Relaxed structures: RuCuZn2

In RuCuZn2, every Cu atom was replaced by Li, Ag or Au. Each began in the structure of RuCuZn2, and the atoms and the lattice relaxed within its symmetry.

RuCuZn2 (Fm-3m), relaxed in WC (Quantum ESPRESSO):
{"group": "Fm-3m", "cell": {"a": 5.886}, "sites": [["Cu", "4b", 0, 0, 0.5], ["Ru", "4a", 0, 0, 0], ["Zn", "8c", 0.25, 0.25, 0.25]]}

RuCuZn2 (Fm-3m), relaxed in rMS-RPBEl (VASP):
{"group": "Fm-3m", "cell": {"a": 5.927}, "sites": [["Cu", "4b", 0, 0, 0.5], ["Ru", "4a", 0, 0, 0], ["Zn", "8c", 0.25, 0.25, 0.25]]}

RuCuZn2 (Fm-3m), relaxed in r2SCAN+SOC (our DFT code):
{"group": "Fm-3m", "cell": {"a": 5.905}, "sites": [["Cu", "4b", 0, 0, 0.5], ["Ru", "4a", 0, 0, 0], ["Zn", "8c", 0.25, 0.25, 0.25]]}

RuCuZn2 (Fm-3m), relaxed in HSE06 (our DFT code):
{"group": "Fm-3m", "cell": {"a": 5.94}, "sites": [["Cu", "4b", 0, 0, 0.5], ["Ru", "4a", 0, 0, 0], ["Zn", "8c", 0.25, 0.25, 0.25]]}

RuCuZn2 (Fm-3m), relaxed in LDA (SIESTA):
{"group": "Fm-3m", "cell": {"a": 5.799}, "sites": [["Cu", "4b", 0, 0, 0.5], ["Ru", "4a", 0, 0, 0], ["Zn", "8c", 0.25, 0.25, 0.25]]}

RuLiZn2 (Fm-3m), relaxed in WC (Quantum ESPRESSO):
{"group": "Fm-3m", "cell": {"a": 5.933}, "sites": [["Li", "4b", 0, 0, 0.5], ["Ru", "4a", 0, 0, 0], ["Zn", "8c", 0.25, 0.25, 0.25]]}

RuLiZn2 (Fm-3m), relaxed in HSE06 (our DFT code):
{"group": "Fm-3m", "cell": {"a": 5.979}, "sites": [["Li", "4b", 0, 0, 0.5], ["Ru", "4a", 0, 0, 0], ["Zn", "8c", 0.25, 0.25, 0.25]]}

RuLiZn2 (Fm-3m), relaxed in LDA (SIESTA):
{"group": "Fm-3m", "cell": {"a": 5.832}, "sites": [["Li", "4b", 0, 0, 0.5], ["Ru", "4a", 0, 0, 0], ["Zn", "8c", 0.25, 0.25, 0.25]]}

RuAgZn2 (Fm-3m), relaxed in PBEsol (our DFT code):
{"group": "Fm-3m", "cell": {"a": 6.059}, "sites": [["Ag", "4b", 0, 0, 0.5], ["Ru", "4a", 0, 0, 0], ["Zn", "8c", 0.25, 0.25, 0.25]]}

RuAgZn2 (Fm-3m), relaxed in WC (Quantum ESPRESSO):
{"group": "Fm-3m", "cell": {"a": 6.067}, "sites": [["Ag", "4b", 0, 0, 0.5], ["Ru", "4a", 0, 0, 0], ["Zn", "8c", 0.25, 0.25, 0.25]]}

RuAgZn2 (Fm-3m), relaxed in r2SCAN+SOC (our DFT code):
{"group": "Fm-3m", "cell": {"a": 6.09}, "sites": [["Ag", "4b", 0, 0, 0.5], ["Ru", "4a", 0, 0, 0], ["Zn", "8c", 0.25, 0.25, 0.25]]}

RuAgZn2 (Fm-3m), relaxed in HSE06 (our DFT code):
{"group": "Fm-3m", "cell": {"a": 6.115}, "sites": [["Ag", "4b", 0, 0, 0.5], ["Ru", "4a", 0, 0, 0], ["Zn", "8c", 0.25, 0.25, 0.25]]}

RuAgZn2 (Fm-3m), relaxed in LDA (SIESTA):
{"group": "Fm-3m", "cell": {"a": 5.98}, "sites": [["Ag", "4b", 0, 0, 0.5], ["Ru", "4a", 0, 0, 0], ["Zn", "8c", 0.25, 0.25, 0.25]]}

RuAuZn2 (Fm-3m), relaxed in PBEsol (our DFT code):
{"group": "Fm-3m", "cell": {"a": 6.067}, "sites": [["Au", "4b", 0, 0, 0.5], ["Ru", "4a", 0, 0, 0], ["Zn", "8c", 0.25, 0.25, 0.25]]}

RuAuZn2 (Fm-3m), relaxed in WC (Quantum ESPRESSO):
{"group": "Fm-3m", "cell": {"a": 6.076}, "sites": [["Au", "4b", 0, 0, 0.5], ["Ru", "4a", 0, 0, 0], ["Zn", "8c", 0.25, 0.25, 0.25]]}

RuAuZn2 (Fm-3m), relaxed in rMS-RPBEl (VASP):
{"group": "Fm-3m", "cell": {"a": 6.1}, "sites": [["Au", "4b", 0, 0, 0.5], ["Ru", "4a", 0, 0, 0], ["Zn", "8c", 0.25, 0.25, 0.25]]}

RuAuZn2 (Fm-3m), relaxed in r2SCAN+SOC (our DFT code):
{"group": "Fm-3m", "cell": {"a": 6.09}, "sites": [["Au", "4b", 0, 0, 0.5], ["Ru", "4a", 0, 0, 0], ["Zn", "8c", 0.25, 0.25, 0.25]]}

RuAuZn2 (Fm-3m), relaxed in HSE06 (our DFT code):
{"group": "Fm-3m", "cell": {"a": 6.112}, "sites": [["Au", "4b", 0, 0, 0.5], ["Ru", "4a", 0, 0, 0], ["Zn", "8c", 0.25, 0.25, 0.25]]}

RuAuZn2 (Fm-3m), relaxed in LDA (SIESTA):
{"group": "Fm-3m", "cell": {"a": 6.01}, "sites": [["Au", "4b", 0, 0, 0.5], ["Ru", "4a", 0, 0, 0], ["Zn", "8c", 0.25, 0.25, 0.25]]}

RuAuZn2 (Fm-3m), held on the lattice of RuCuZn2, relaxed in r2SCAN (our DFT code):
{"group": "Fm-3m", "cell": {"a": 5.904}, "sites": [["Au", "4b", 0, 0, 0.5], ["Ru", "4a", 0, 0, 0], ["Zn", "8c", 0.25, 0.25, 0.25]]}

RuAuZn2 (Fm-3m), held on the lattice of RuCuZn2, relaxed in PBEsol (our DFT code):
{"group": "Fm-3m", "cell": {"a": 5.883}, "sites": [["Au", "4b", 0, 0, 0.5], ["Ru", "4a", 0, 0, 0], ["Zn", "8c", 0.25, 0.25, 0.25]]}

RuAuZn2 (Fm-3m), held on the lattice of RuCuZn2, relaxed in WC (Quantum ESPRESSO):
{"group": "Fm-3m", "cell": {"a": 5.886}, "sites": [["Au", "4b", 0, 0, 0.5], ["Ru", "4a", 0, 0, 0], ["Zn", "8c", 0.25, 0.25, 0.25]]}

RuAuZn2 (Fm-3m), held on the lattice of RuCuZn2, relaxed in r2SCAN+SOC (our DFT code):
{"group": "Fm-3m", "cell": {"a": 5.905}, "sites": [["Au", "4b", 0, 0, 0.5], ["Ru", "4a", 0, 0, 0], ["Zn", "8c", 0.25, 0.25, 0.25]]}

RuAuZn2 (Fm-3m), held on the lattice of RuCuZn2, relaxed in HSE06 (our DFT code):
{"group": "Fm-3m", "cell": {"a": 5.94}, "sites": [["Au", "4b", 0, 0, 0.5], ["Ru", "4a", 0, 0, 0], ["Zn", "8c", 0.25, 0.25, 0.25]]}

RuAuZn2 (Fm-3m), held on the lattice of RuCuZn2, relaxed in LDA (SIESTA):
{"group": "Fm-3m", "cell": {"a": 5.8}, "sites": [["Au", "4b", 0, 0, 0.5], ["Ru", "4a", 0, 0, 0], ["Zn", "8c", 0.25, 0.25, 0.25]]}
